NaAlTe2 (I-42d)

This crystal was derived from AgAlTe2 (I-42d) by replacing Ag by Na.

We optimised the atoms and lattice with plane-wave HSE06 in our DFT code, keeping the symmetry. For comparison we relaxed it with r2SCAN (our DFT code) and the machine-learned potential PET-MAD-S 1.6.

Computing times, on virtual CPUs of a shared AMD EPYC server
Method | k-points | One run
HSE06 (our DFT code) | 6×6×6 | 62 s on 8 CPUs
r2SCAN (our DFT code) | 6×6×6 | 72 s on 1 CPU
MS2 (GPAW) | 6×6×6 | not given
MVS (VASP) | 6×6×6 | not given
revM06 (VASP) | 3×3×3 | not given
PET-MAD-S 1.6 | n/a | under 1 s on 1 CPU
One run is the wall time to compute the 8-atom cell from scratch, at fixed geometry with those k-points, plus any analysis of its bands, orbitals and charges, which differs between methods. Semilocal runs correct the energies, forces and stresses of revM06 (VASP) for a coarse k-mesh, and a single run's time leaves them out.

The cell's proportions changed by 35% as it relaxed. Spin-orbit coupling is left out of the properties listed below, though the crystal holds Te.

The crystal is tetragonal, I-42d (No. 122), with a = 7.095 Å, c = 10.818 Å. Its sites are Al 4b (0, 0, 1/2); Na 4a (0, 0, 0); Te 8d (1/4, 0.193, 0.3750). Na has 4 Te at 3.12 Å; Al has 4 Te at 2.62 Å.

Property | HSE06 | r2SCAN | PET-MAD-S 1.6
Band gap (eV) | 3.14 | 2.87 | n/a
Formation energy (eV/atom) | −0.826 | −0.839 | −0.854
Volume per atom (Å³) | 34.03 | 33.87 | 33.77
Bulk modulus (GPa) | n/a | n/a | 24
Harmonic-mean electron mass (m_e) | n/a | 0.234 | n/a
Harmonic-mean hole mass (m_e) | n/a | 0.52 | n/a

In HSE06 the gap is direct. revM06 typically makes a semiconductor's gap 1.3 eV too wide. The hybrid revM06 in the program VASP disagrees on the band gap, giving 4.43 eV. Local-orbital PBEsol in the program CP2K disagrees on the band gap, giving 1.96 eV.

A sample of this composition has been made, with a cell that fits I4/mcm (quoted by Elbaa et al., 2026).

At 0 K, HSE06 finds no imaginary vibration at the zone centre, though PBEsol in our DFT code finds almost no stiffness against one strain.